Tetragonal BaFe4Sn2 from first principles

The starting structure is that of SrNi4Sn2 (I4/mcm), with Ni replaced by Fe, and Sr replaced by Ba.

VASP relaxed the atoms and the lattice in PBE, with PBE PAW potentials (Fe_pv, Sn_d, Ba_sv_GW), a 520 eV cutoff, Gaussian smearing of 0.1 eV and 5×5×5 k-points along the computed cell's own vectors. The spins are collinear and spin–orbit coupling is left out, so no moment has an orbital part. An atom's moment is the part within a sphere round it, so the atoms' moments needn't add up to the cell's. In a test, such moments on V to Ni lay typically 0.2 to 0.4 μB from measured ordered moments. In a test, a search of spin orders like the one below ended with antiparallel spins for three in four known antiferromagnets, and with parallel ones for seven in eight ferromagnets.

Computing times, on virtual CPUs of a shared Intel Xeon server
Method | k-points | Work | Runs | Total CPU time
PBE (VASP) | 5×5×5 | 1 cell of 14 atoms, relaxed | 7 | 6.4 h
A total includes any relaxation, mostly from another method's geometry, and further runs for band edges, spin states, other properties or references, whose cells and meshes can differ.

The PBE formation energy is against the pure elements, each relaxed by the same method, and has no fitted corrections. In a test on known compounds, such values lay typically 0.05 eV per atom from measured enthalpies, and over 0.18 in one case of ten. It doesn't show whether the crystal is stable against other compounds.

The crystal is tetragonal, I4/mcm (No. 140), with a = 8.358 Å, c = 7.787 Å. These and the sites are of the conventional cell, and the computed one has 14 atoms.

Element | Site | Position | Spin moment in PBE (μB)
Fe | 16l | 0.3808, 0.1192, 0.1607 | 2.42
Sn | 8h | 0.1735, 0.3265, 0 | −0.10
Ba | 4a | 0, 0, 1/4 | −0.01

Net spin moment of the 14-atom cell: PBE gives 18.91 μB
Formation energy: PBE gives −0.014 eV/atom
Volume: PBE gives 19.43 Å³ per atom

In PBE the state given has parallel spins, and no gap or one of under 0.1 eV. Its spins started with sizes of 3 μB on Fe. The crystal was first relaxed from a start with parallel spins, and two other patterns of signs were then tried at that geometry. The first state is the one given. The nearest other had antiparallel spins that cancel, and lay 15 meV per atom of Fe above it. An order that wasn't tried may lie lower. The relaxation kept the symmetry of the atoms and their starting spins. Any distortions of under 0.02 Å were then averaged out.